Relaxed structures: AlB2N3

In AlB2N3, every N atom was replaced by P or As. Each began in the structure of AlB2N3, and the atoms and the lattice relaxed within its symmetry.

AlB2N3 (Amm2), unstable to distortion according to a learned potential, relaxed in PBE+D3(BJ) (VASP):
{"group": "Amm2", "cell": {"a": 6.701, "b": 2.698, "c": 14.444}, "sites": [["Al", "2a", 0, 0, 0.6638], ["Al", "2a", 0, 0, 0.9832], ["B", "2a", 0, 0, 0.3249], ["B", "2b", 0.5, 0, 0.008], ["B", "2b", 0.5, 0, 0.3403], ["B", "2b", 0.5, 0, 0.6751], ["N", "2a", 0, 0, 0.2307], ["N", "2a", 0, 0, 0.5494], ["N", "2a", 0, 0, 0.8666], ["N", "2b", 0.5, 0, 0.1196], ["N", "2b", 0.5, 0, 0.4528], ["N", "2b", 0.5, 0, 0.7857]]}

AlB2P3 (Amm2), unstable to distortion according to a learned potential, relaxed in PBE+D3(BJ) (VASP):
{"group": "Amm2", "cell": {"a": 6.798, "b": 3.411, "c": 18.309}, "sites": [["Al", "2a", 0, 0, 0.6697], ["Al", "2a", 0, 0, 0.9888], ["B", "2a", 0, 0, 0.3334], ["B", "2b", 0.5, 0, 0.0017], ["B", "2b", 0.5, 0, 0.3347], ["B", "2b", 0.5, 0, 0.6686], ["P", "2a", 0, 0, 0.2369], ["P", "2a", 0, 0, 0.5553], ["P", "2a", 0, 0, 0.8728], ["P", "2b", 0.5, 0, 0.1128], ["P", "2b", 0.5, 0, 0.4459], ["P", "2b", 0.5, 0, 0.7793]]}

AlB2As3 (Amm2), unstable to distortion according to a learned potential, relaxed in PBE+D3(BJ) (VASP):
{"group": "Amm2", "cell": {"a": 6.93, "b": 3.587, "c": 19.149}, "sites": [["Al", "2a", 0, 0, 0.0095], ["Al", "2a", 0, 0, 0.3301], ["As", "2a", 0, 0, 0.1254], ["As", "2a", 0, 0, 0.4443], ["As", "2a", 0, 0, 0.7641], ["As", "2b", 0.5, 0, 0.2212], ["As", "2b", 0.5, 0, 0.5548], ["As", "2b", 0.5, 0, 0.8877], ["B", "2a", 0, 0, 0.6665], ["B", "2b", 0.5, 0, 0.3318], ["B", "2b", 0.5, 0, 0.6657], ["B", "2b", 0.5, 0, 0.9989]]}
